Relaxed structures: RbCaBr2I

A uniaxial stress strained RbCaBr2I along [001]. Positive strain is tensile. Indices refer to the conventional cell of the ordered crystal (Pmma). The atoms and the rest of the lattice relaxed, so that the only stress is the imposed one.

RbCaBr2I (Pmma), -2.4% uniaxial strain along [001], relaxed in PBE (VASP):
{"group": "Pmma", "cell": {"a": 8.57, "b": 5.716, "c": 8.29}, "sites": [["Br", "2b", 0, 0.5, 0], ["Br", "2e", 0.25, 0, 0.7874], ["Ca", "2f", 0.25, 0.5, 0.7707], ["I", "2d", 0, 0.5, 0.5], ["Rb", "2e", 0.25, 0, 0.2325]]}

RbCaBr2I (Pmma), -1.2% uniaxial strain along [001], relaxed in PBE (VASP):
{"group": "Pmma", "cell": {"a": 8.513, "b": 5.711, "c": 8.392}, "sites": [["Br", "2b", 0, 0.5, 0], ["Br", "2e", 0.25, 0, 0.7888], ["Ca", "2f", 0.25, 0.5, 0.77], ["I", "2d", 0, 0.5, 0.5], ["Rb", "2e", 0.25, 0, 0.2281]]}

RbCaBr2I (Pmma), +1.2% uniaxial strain along [001], relaxed in PBE (VASP):
{"group": "Pmma", "cell": {"a": 8.404, "b": 5.7, "c": 8.595}, "sites": [["Br", "2b", 0, 0.5, 0], ["Br", "2e", 0.25, 0, 0.7904], ["Ca", "2f", 0.25, 0.5, 0.7686], ["I", "2d", 0, 0.5, 0.5], ["Rb", "2e", 0.25, 0, 0.2212]]}

RbCaBr2I (Pmma), +2.4% uniaxial strain along [001], relaxed in PBE (VASP):
{"group": "Pmma", "cell": {"a": 8.353, "b": 5.694, "c": 8.697}, "sites": [["Br", "2b", 0, 0.5, 0], ["Br", "2e", 0.25, 0, 0.7912], ["Ca", "2f", 0.25, 0.5, 0.7679], ["I", "2d", 0, 0.5, 0.5], ["Rb", "2e", 0.25, 0, 0.2177]]}

RbCaBr2I (Pmma), +2.4% uniaxial strain along [001], other dimensions held, relaxed in PBE (VASP):
{"group": "Pmma", "cell": {"a": 8.457, "b": 5.705, "c": 8.697}, "sites": [["Br", "2b", 0, 0.5, 0], ["Br", "2e", 0.25, 0, 0.7922], ["Ca", "2f", 0.25, 0.5, 0.7682], ["I", "2d", 0, 0.5, 0.5], ["Rb", "2e", 0.25, 0, 0.2173]]}
